Relaxed structures: Si6C5Ge

Biaxial strain was applied to Si6C5Ge in the (001) plane. Positive strain is tensile. Indices refer to the conventional cell of the ordered crystal (Cm). The atoms and the rest of the lattice relaxed, so that the only stress is the imposed one.

Si6C5Ge (Cm), relaxed in PBE (GPAW):
{"group": "Cm", "cell": {"a": 14.23, "b": 3.172, "c": 6.536, "beta": 103.26}, "sites": [["C", "2a", 0.1654, 0.5, 0.3324], ["C", "2a", 0.3358, 0, 0.1828], ["C", "2a", 0.3425, 0, 0.6567], ["C", "2a", 0.4902, 0.5, 0.0089], ["C", "2a", 0.4965, 0.5, 0.4851], ["Ge", "2a", 0.1637, 0.5, 0.8327], ["Si", "2a", 0.0698, 0.5, 0.0686], ["Si", "2a", 0.0732, 0.5, 0.5033], ["Si", "2a", 0.2483, 0, 0.3743], ["Si", "2a", 0.2809, 0, 0.8883], ["Si", "2a", 0.412, 0.5, 0.2156], ["Si", "2a", 0.4218, 0.5, 0.7013]]}

Si6C5Ge (Cm), -1.2% biaxial strain in the (001) plane, relaxed in PBE (GPAW):
{"group": "Cm", "cell": {"a": 14.06, "b": 3.134, "c": 6.572, "beta": 103.2}, "sites": [["C", "2a", 0.1653, 0.5, 0.3322], ["C", "2a", 0.3351, 0, 0.1829], ["C", "2a", 0.3422, 0, 0.6562], ["C", "2a", 0.4898, 0.5, 0.0089], ["C", "2a", 0.4962, 0.5, 0.4844], ["Ge", "2a", 0.1629, 0.5, 0.8318], ["Si", "2a", 0.07, 0.5, 0.0694], ["Si", "2a", 0.0735, 0.5, 0.503], ["Si", "2a", 0.2486, 0, 0.3747], ["Si", "2a", 0.2821, 0, 0.8894], ["Si", "2a", 0.412, 0.5, 0.216], ["Si", "2a", 0.4222, 0.5, 0.7011]]}

Si6C5Ge (Cm), +1.2% biaxial strain in the (001) plane, relaxed in PBE (GPAW):
{"group": "Cm", "cell": {"a": 14.401, "b": 3.21, "c": 6.506, "beta": 103.35}, "sites": [["C", "2a", 0.0033, 0, 0.5142], ["C", "2a", 0.0094, 0, 0.9911], ["C", "2a", 0.1574, 0.5, 0.3427], ["C", "2a", 0.1637, 0.5, 0.8174], ["C", "2a", 0.3347, 0, 0.6674], ["Ge", "2a", 0.3356, 0, 0.1665], ["Si", "2a", 0.0786, 0, 0.2985], ["Si", "2a", 0.088, 0, 0.7847], ["Si", "2a", 0.2201, 0.5, 0.1127], ["Si", "2a", 0.2518, 0.5, 0.6262], ["Si", "2a", 0.4271, 0, 0.4965], ["Si", "2a", 0.4304, 0, 0.9322]]}

Si6C5Ge (Cm), +2.4% biaxial strain in the (001) plane, relaxed in PBE (GPAW):
{"group": "Cm", "cell": {"a": 14.572, "b": 3.248, "c": 6.484, "beta": 103.5}, "sites": [["C", "2a", 0.0033, 0, 0.5136], ["C", "2a", 0.0091, 0, 0.991], ["C", "2a", 0.1573, 0.5, 0.3423], ["C", "2a", 0.1632, 0.5, 0.8178], ["C", "2a", 0.3347, 0, 0.6671], ["Ge", "2a", 0.335, 0, 0.1656], ["Si", "2a", 0.0788, 0, 0.2984], ["Si", "2a", 0.0879, 0, 0.785], ["Si", "2a", 0.2209, 0.5, 0.1136], ["Si", "2a", 0.2519, 0.5, 0.6265], ["Si", "2a", 0.4273, 0, 0.4962], ["Si", "2a", 0.4305, 0, 0.9329]]}

Si6C5Ge (Cm), +2.4% biaxial strain in the (001) plane, other dimensions held, relaxed in PBE (GPAW):
{"group": "Cm", "cell": {"a": 14.572, "b": 3.248, "c": 6.544, "beta": 103.56}, "sites": [["C", "2a", 0.0034, 0, 0.514], ["C", "2a", 0.0091, 0, 0.9906], ["C", "2a", 0.1574, 0.5, 0.342], ["C", "2a", 0.1634, 0.5, 0.8181], ["C", "2a", 0.3349, 0, 0.6672], ["Ge", "2a", 0.3353, 0, 0.166], ["Si", "2a", 0.0788, 0, 0.2984], ["Si", "2a", 0.0878, 0, 0.785], ["Si", "2a", 0.2208, 0.5, 0.1133], ["Si", "2a", 0.2518, 0.5, 0.6266], ["Si", "2a", 0.4272, 0, 0.4962], ["Si", "2a", 0.4302, 0, 0.9326]]}
